Relaxed structures: CdZnSeTe

In CdZnSeTe, every Cd atom was replaced by Mg, Hg or Pb. Each began in the structure of CdZnSeTe, and the atoms and the lattice relaxed within its symmetry.

CdZnSeTe (Cc), relaxed in LDA (CP2K):
{"group": "Cc", "cell": {"a": 8.545, "b": 8.544, "c": 7.301, "beta": 125.16}, "sites": [["Cd", "4a", 0.0013, 0.1349, 0.9999], ["Se", "4a", 0.3762, 0.1118, 0.2502], ["Te", "4a", 0.3499, 0.3621, 0.7498], ["Zn", "4a", 0.4783, 0.1124, 0.0001]]}

MgZnSeTe (Cc), relaxed in HSE06 (our DFT code):
{"group": "Cc", "cell": {"a": 8.602, "b": 8.599, "c": 7.37, "beta": 125.12}, "sites": [["Mg", "4a", 0.0036, 0.1395, 0.0001], ["Se", "4a", 0.3699, 0.1166, 0.2502], ["Te", "4a", 0.3545, 0.3684, 0.7498], ["Zn", "4a", 0.4776, 0.1145, 0.9999]]}

PbZnSeTe (Cc), relaxed in HSE06 (our DFT code) (doubtful: this method may have relaxed the cell to another structure than the given one):
{"group": "Cc", "cell": {"a": 8.613, "b": 10.736, "c": 6.669, "beta": 127.51}, "sites": [["Pb", "4a", 0.4721, 0.3732, 0.4223], ["Se", "4a", 0.3861, 0.0916, 0.2845], ["Te", "4a", 0.3651, 0.3428, 0.7873], ["Zn", "4a", 0.4824, 0.1111, 0.006]]}

PbZnSeTe (Cc), relaxed in LDA (CP2K):
{"group": "Cc", "cell": {"a": 8.503, "b": 10.74, "c": 6.396, "beta": 130.94}, "sites": [["Pb", "4a", 0.4548, 0.3724, 0.3981], ["Se", "4a", 0.3908, 0.0959, 0.2933], ["Te", "4a", 0.3778, 0.3448, 0.8017], ["Zn", "4a", 0.4822, 0.1099, 0.0068]]}

PbZnSeTe (Cc), held on the lattice of CdZnSeTe, relaxed in HSE06 (our DFT code):
{"group": "Cc", "cell": {"a": 8.703, "b": 8.703, "c": 7.442, "beta": 125.14}, "sites": [["Pb", "4a", 0.0147, 0.2037, 0.0317], ["Se", "4a", 0.3491, 0.0338, 0.1783], ["Te", "4a", 0.3525, 0.3997, 0.7869], ["Zn", "4a", 0.4893, 0.1359, 0.003]]}
